Relaxed structures: HfSnPt2S8

Biaxial strain was applied to HfSnPt2S8 in the (001) plane. Positive strain is tensile. Indices refer to the conventional cell of the ordered crystal (P2/m). On the hexagonal axes of the simpler crystal in which Hf and Sn aren't told apart, (001) is of the type {0001}. The atoms and the rest of the lattice relaxed, so that the only stress is the imposed one.

HfSnPt2S8 (P2/m), -2% biaxial strain in the (001) plane, relaxed in r2SCAN+rVV10:
{"group": "P2/m", "cell": {"a": 6.112, "b": 3.516, "c": 11.458, "beta": 90.62}, "sites": [["Hf", "1h", 0.5, 0.5, 0.5], ["Pt", "1a", 0, 0, 0], ["Pt", "1e", 0.5, 0.5, 0], ["S", "2m", 0.3307, 0, 0.8914], ["S", "2m", 0.3381, 0, 0.3678], ["S", "2n", 0.1663, 0.5, 0.6318], ["S", "2n", 0.1693, 0.5, 0.1086], ["Sn", "1c", 0, 0, 0.5]]}

HfSnPt2S8 (P2/m), -2% biaxial strain in the (001) plane, relaxed in rVV10:
{"group": "P2/m", "cell": {"a": 6.262, "b": 3.578, "c": 11.185, "beta": 90.44}, "sites": [["Hf", "1h", 0.5, 0.5, 0.5], ["Pt", "1a", 0, 0, 0], ["Pt", "1e", 0.5, 0.5, 0], ["S", "2m", 0.3307, 0, 0.8876], ["S", "2m", 0.3409, 0, 0.3637], ["S", "2n", 0.1692, 0.5, 0.1123], ["S", "2n", 0.1697, 0.5, 0.6365], ["Sn", "1c", 0, 0, 0.5]]}

HfSnPt2S8 (P2/m), -1% biaxial strain in the (001) plane, relaxed in r2SCAN+rVV10:
{"group": "P2/m", "cell": {"a": 6.175, "b": 3.551, "c": 11.339, "beta": 90.61}, "sites": [["Hf", "1h", 0.5, 0.5, 0.5], ["Pt", "1a", 0, 0, 0], ["Pt", "1e", 0.5, 0.5, 0], ["S", "2m", 0.3308, 0, 0.892], ["S", "2m", 0.3382, 0, 0.3678], ["S", "2n", 0.1662, 0.5, 0.6319], ["S", "2n", 0.1692, 0.5, 0.108], ["Sn", "1c", 0, 0, 0.5]]}

HfSnPt2S8 (P2/m), -1% biaxial strain in the (001) plane, relaxed in rVV10:
{"group": "P2/m", "cell": {"a": 6.326, "b": 3.615, "c": 11.026, "beta": 90.39}, "sites": [["Hf", "1h", 0.5, 0.5, 0.5], ["Pt", "1a", 0, 0, 0], ["Pt", "1e", 0.5, 0.5, 0], ["S", "2m", 0.331, 0, 0.8878], ["S", "2m", 0.3411, 0, 0.3633], ["S", "2n", 0.169, 0.5, 0.1121], ["S", "2n", 0.1708, 0.5, 0.6372], ["Sn", "1c", 0, 0, 0.5]]}

HfSnPt2S8 (P2/m), +1% biaxial strain in the (001) plane, relaxed in r2SCAN+rVV10:
{"group": "P2/m", "cell": {"a": 6.299, "b": 3.623, "c": 11.082, "beta": 90.6}, "sites": [["Hf", "1h", 0.5, 0.5, 0.5], ["Pt", "1a", 0, 0, 0], ["Pt", "1e", 0.5, 0.5, 0], ["S", "2m", 0.331, 0, 0.893], ["S", "2m", 0.338, 0, 0.3677], ["S", "2n", 0.1664, 0.5, 0.6323], ["S", "2n", 0.169, 0.5, 0.1069], ["Sn", "1c", 0, 0, 0.5]]}

HfSnPt2S8 (P2/m), +1% biaxial strain in the (001) plane, relaxed in rVV10:
{"group": "P2/m", "cell": {"a": 6.454, "b": 3.688, "c": 10.749, "beta": 90.34}, "sites": [["Hf", "1h", 0.5, 0.5, 0.5], ["Pt", "1a", 0, 0, 0], ["Pt", "1e", 0.5, 0.5, 0], ["S", "2m", 0.3314, 0, 0.8885], ["S", "2m", 0.3413, 0, 0.3627], ["S", "2n", 0.1686, 0.5, 0.1115], ["S", "2n", 0.1724, 0.5, 0.6382], ["Sn", "1c", 0, 0, 0.5]]}

HfSnPt2S8 (P2/m), +2% biaxial strain in the (001) plane, relaxed in r2SCAN+rVV10:
{"group": "P2/m", "cell": {"a": 6.362, "b": 3.659, "c": 10.936, "beta": 90.58}, "sites": [["Hf", "1h", 0.5, 0.5, 0.5], ["Pt", "1a", 0, 0, 0], ["Pt", "1e", 0.5, 0.5, 0], ["S", "2m", 0.3311, 0, 0.8933], ["S", "2m", 0.338, 0, 0.3674], ["S", "2n", 0.1669, 0.5, 0.6327], ["S", "2n", 0.1688, 0.5, 0.1066], ["Sn", "1c", 0, 0, 0.5]]}

HfSnPt2S8 (P2/m), +2% biaxial strain in the (001) plane, relaxed in rVV10:
{"group": "P2/m", "cell": {"a": 6.518, "b": 3.724, "c": 10.624, "beta": 90.35}, "sites": [["Hf", "1h", 0.5, 0.5, 0.5], ["Pt", "1a", 0, 0, 0], ["Pt", "1e", 0.5, 0.5, 0], ["S", "2m", 0.3314, 0, 0.8889], ["S", "2m", 0.3414, 0, 0.3626], ["S", "2n", 0.1685, 0.5, 0.111], ["S", "2n", 0.1729, 0.5, 0.6385], ["Sn", "1c", 0, 0, 0.5]]}

HfSnPt2S8 (P2/m), +2% biaxial strain in the (001) plane, other dimensions held, relaxed in r2SCAN+rVV10:
{"group": "P2/m", "cell": {"a": 6.362, "b": 3.659, "c": 11.217, "beta": 90.62}, "sites": [["Hf", "1h", 0.5, 0.5, 0.5], ["Pt", "1a", 0, 0, 0], ["Pt", "1e", 0.5, 0.5, 0], ["S", "2m", 0.331, 0, 0.8956], ["S", "2m", 0.3379, 0, 0.3705], ["S", "2n", 0.1664, 0.5, 0.6296], ["S", "2n", 0.1689, 0.5, 0.1043], ["Sn", "1c", 0, 0, 0.5]]}

HfSnPt2S8 (P2/m), +2% biaxial strain in the (001) plane, other dimensions held, relaxed in rVV10:
{"group": "P2/m", "cell": {"a": 6.518, "b": 3.724, "c": 10.881, "beta": 90.35}, "sites": [["Hf", "1h", 0.5, 0.5, 0.5], ["Pt", "1a", 0, 0, 0], ["Pt", "1e", 0.5, 0.5, 0], ["S", "2m", 0.3315, 0, 0.891], ["S", "2m", 0.3414, 0, 0.3654], ["S", "2n", 0.1685, 0.5, 0.1089], ["S", "2n", 0.1726, 0.5, 0.6356], ["Sn", "1c", 0, 0, 0.5]]}
